Crystal record: Sc4PdNi2Zn (R-3m)

The starting structure is a calculated one from the Alexandria database (agm004800585).

How was it computed?
We optimised the atoms and lattice with plane-wave r2SCAN, keeping the symmetry. We then ran the hybrid HSE06 on the result. For comparison we relaxed it with PBEsol and the machine-learned potential PET-OMat-S.

Computing times, on virtual CPUs of a shared AMD EPYC server
Method | k-points | One run
r2SCAN | 10×10×10 | 92 s on 4 CPUs
PBEsol | 10×10×10 | 68 s on 2 CPUs
r2SCAN+rVV10 | 10×10×10 | 86 s on 1 CPU
HSE06 | 10×10×10 | 2.8 min on 16 CPUs
HSEsol | 10×10×10 | 92 s on 16 CPUs
PET-OMat-S | n/a | under 1 s on 1 CPU
One run is the wall time to compute the 8-atom cell from scratch, at fixed geometry with those k-points, plus any analysis of its bands, orbitals and charges, which differs between methods.

The properties listed below are for a state with no moment on Ni. HSE06 tends to make a metal's bands too wide and its moments too large, so a GGA is often nearer to measurement. The density of states is a broadened average over interpolated bands, and can be 20% or more from the value at the Fermi level itself.

Where are the atoms?
The crystal is trigonal, R-3m (No. 166, hexagonal axes), with a = 4.571 Å, c = 22.403 Å. Its sites are Sc 6c (0, 0, 0.1244), 6c (0, 0, 0.3745); Ni 6c (0, 0, 0.2481); Zn 3b (0, 0, 1/2); Pd 3a (0, 0, 0).

What is known of its stability?
At 0 K, PBEsol finds no imaginary vibration at the zone centre.

What does the calculation predict?
Property | Method and value
Formation energy (eV/atom) | r2SCAN gives −0.557, PBEsol gives −0.548, PET-OMat-S gives −0.547
Volume per atom (Å³) | r2SCAN gives 16.89, PBEsol gives 16.48, PET-OMat-S gives 17.16
Bulk modulus (GPa) | PBEsol gives 110, PET-OMat-S gives 98
Density of states at E_F (states/eV per atom) | r2SCAN gives 0.72, HSE06 gives 0.59, PBEsol gives 0.77
Shear modulus (GPa) | PBEsol gives 36, PET-OMat-S gives 33
Debye temperature from elasticity (K) | PBEsol gives 326, PET-OMat-S gives 313
Highest phonon at Γ (cm⁻¹) | PBEsol gives 252, PET-OMat-S gives 240

It has no band gap in r2SCAN, and the states at the Fermi level are mainly Sc d and Ni d. It has none in HSE06 or HSEsol either.